Relaxed structures: LaBi2FeO6

In LaBi2FeO6, one Bi atom in 8 (6-fold site) was replaced by Mg, Sn or Pb. All runs used one cell of 40 atoms, in which the atoms and the lattice relaxed.

Mg substituting for Bi (6-fold site) in LaBi2FeO6 (R3), 1 in 8, spin-polarized, relaxed in PBEsol (VASP):
{"group": "R3", "cell": {"a": 11.652, "c": 15.017}, "sites": [["Bi", "3a", 0, 0, 0.9888], ["Bi", "9b", 0.0007, 0.5155, 0.4942], ["Bi", "9b", 0.0059, 0.5675, 0.9968], ["Fe", "3a", 0, 0, 0.7865], ["Fe", "9b", 0.1691, 0.3521, 0.1162], ["La", "3a", 0, 0, 0.2596], ["La", "9b", 0.0261, 0.4597, 0.271], ["Mg", "3a", 0, 0, 0.4731], ["O", "9b", 0.0014, 0.3083, 0.0689], ["O", "9b", 0.0026, 0.1351, 0.8925], ["O", "9b", 0.0032, 0.7573, 0.0552], ["O", "9b", 0.0086, 0.6352, 0.2179], ["O", "9b", 0.0545, 0.8838, 0.7313], ["O", "9b", 0.0891, 0.2199, 0.2098], ["O", "9b", 0.166, 0.1223, 0.3709], ["O", "9b", 0.1756, 0.0509, 0.5343]]}

Sn substituting for Bi (6-fold site) in LaBi2FeO6 (R3), 1 in 8, spin-polarized, relaxed in PBEsol (VASP):
{"group": "R3", "cell": {"a": 11.671, "c": 14.808}, "sites": [["Bi", "3a", 0, 0, 0.9941], ["Bi", "9b", 0.0067, 0.5089, 0.4963], ["Bi", "9b", 0.0092, 0.521, 0.0005], ["Fe", "3a", 0, 0, 0.7841], ["Fe", "9b", 0.1657, 0.3359, 0.1147], ["La", "3a", 0, 0, 0.2477], ["La", "9b", 0.0165, 0.4904, 0.2718], ["O", "9b", 0.0012, 0.3095, 0.0598], ["O", "9b", 0.033, 0.6843, 0.2193], ["O", "9b", 0.0416, 0.8711, 0.7278], ["O", "9b", 0.0481, 0.2166, 0.219], ["O", "9b", 0.1281, 0.6685, 0.7262], ["O", "9b", 0.1385, 0.0126, 0.8868], ["O", "9b", 0.1521, 0.1292, 0.3748], ["O", "9b", 0.1697, 0.0305, 0.5324], ["Sn", "3a", 0, 0, 0.4703]]}

Pb substituting for Bi (6-fold site) in LaBi2FeO6 (R3), 1 in 8, spin-polarized, relaxed in PBEsol (VASP):
{"group": "R3", "cell": {"a": 11.878, "c": 14.348}, "sites": [["Bi", "3a", 0, 0, 0.0045], ["Bi", "9b", 0.0002, 0.5266, 0.9931], ["Bi", "9b", 0.1564, 0.82, 0.8326], ["Fe", "3a", 0, 0, 0.787], ["Fe", "9b", 0.001, 0.4953, 0.7756], ["La", "3a", 0, 0, 0.2718], ["La", "9b", 0.1432, 0.3346, 0.6024], ["O", "9b", 0.0084, 0.1324, 0.8909], ["O", "9b", 0.0256, 0.3577, 0.7284], ["O", "9b", 0.0303, 0.6704, 0.2113], ["O", "9b", 0.0402, 0.868, 0.7283], ["O", "9b", 0.0657, 0.2021, 0.2071], ["O", "9b", 0.1298, 0.675, 0.719], ["O", "9b", 0.1741, 0.459, 0.2171], ["O", "9b", 0.192, 0.1351, 0.3686], ["Pb", "3a", 0, 0, 0.4984]]}
